Computed properties of Fe5SnN6 (C2/m)

This crystal was derived from Ti5SnN6 (C2/m; itself made from TiN by substitution) by replacing Ti by Fe.

We optimised the atoms and lattice with plane-wave PBEsol in VASP, keeping the symmetry. We then ran r2SCAN (VASP) on the result. For comparison we relaxed it with the machine-learned potential PET-OMat-S.

Computing times, on virtual CPUs of a shared server
Method | k-points | One run
PBEsol (VASP) | 7×7×6 | 4.2 min on 8 CPUs
r2SCAN (VASP) | 7×7×6 | 33 min on 12 CPUs
PET-OMat-S | n/a | under 1 s on 1 CPU
One run is the wall time to compute the 12-atom cell from scratch, at fixed geometry with those k-points, plus any analysis of its bands, orbitals and charges, which differs between methods.

A machine-learned potential finds that this structure, once disturbed, distorts and gains at least 172 meV per atom. The density of states is a broadened average over interpolated bands, and can be 20% or more from the value at the Fermi level itself. The spins were started parallel, and another order may lie lower.

The crystal is monoclinic, C2/m (No. 12), with a = 5.138 Å, b = 8.770 Å, c = 5.045 Å, β = 108.4°. Its sites are N 8j (0.241, 0.167, 0.234), 4i (0.741, 0, 0.221); Fe 2a (0, 0, 0), 4h (0, 0.159, 1/2), 4g (0, 0.322, 0); Sn 2d (0, 1/2, 1/2).

Property | PBEsol | PET-OMat-S | r2SCAN
Formation energy (eV/atom) | 0.235 | 0.361 | n/a
Spin moment per atom (μB) | 1.02 | n/a | 1.29
Volume per atom (Å³) | 8.99 | 9.19 | n/a
Bulk modulus (GPa) | n/a | 223 | n/a
Density of states within 0.4 eV of E_F (states/eV per atom) | 0.90 | n/a | 0.61

It has no band gap in PBEsol, and the states at the Fermi level are mainly Fe d.

At 0 K, PET-OMat-S finds no imaginary vibration at the zone centre. In PBEsol it is unstable against its elements.